Relaxed structures: NbCl2Br2

In NbCl2Br2 at 3 GPa, every Nb atom was replaced by V, Ta or W. Each began in the structure of NbCl2Br2, and the atoms and the lattice relaxed at 3 GPa within its symmetry.

VCl2Br2 (Cm), at 3 GPa, spin-polarized, relaxed in PBE+D3(BJ) (VASP):
{"group": "Cm", "cell": {"a": 11.005, "b": 7.002, "c": 7.913, "beta": 132.49}, "sites": [["Br", "2a", 0.2186, 0.5, 0.1817], ["Br", "2a", 0.2809, 0.5, 0.8158], ["Br", "4b", 0.0326, 0.2486, 0.3208], ["Cl", "2a", 0.1946, 0, 0.1562], ["Cl", "2a", 0.3045, 0, 0.8369], ["Cl", "4b", 0.4687, 0.2485, 0.6895], ["V", "4b", 0.4994, 0.2501, 0.9944]]}

TaCl2Br2 (Cm), at 3 GPa, relaxed in PBE+D3(BJ) (VASP):
{"group": "Cm", "cell": {"a": 11.518, "b": 6.828, "c": 8.153, "beta": 132.17}, "sites": [["Br", "2a", 0.2107, 0.5, 0.1711], ["Br", "2a", 0.2607, 0.5, 0.8048], ["Br", "4b", 0.0361, 0.2465, 0.3273], ["Cl", "2a", 0.2201, 0, 0.1744], ["Cl", "2a", 0.3107, 0, 0.8418], ["Cl", "4b", 0.4632, 0.2566, 0.6812], ["Ta", "4b", 0.4997, 0.2819, 0.9955]]}

WCl2Br2 (Cm), at 3 GPa, relaxed in PBE+D3(BJ) (VASP):
{"group": "Cm", "cell": {"a": 11.459, "b": 6.546, "c": 8.11, "beta": 131.86}, "sites": [["Br", "2a", 0.206, 0.5, 0.166], ["Br", "2a", 0.2566, 0.5, 0.8004], ["Br", "4b", 0.0359, 0.2395, 0.327], ["Cl", "2a", 0.2249, 0, 0.1775], ["Cl", "2a", 0.3147, 0, 0.8459], ["Cl", "4b", 0.463, 0.2628, 0.6815], ["W", "4b", 0.5, 0.2948, 0.9965]]}
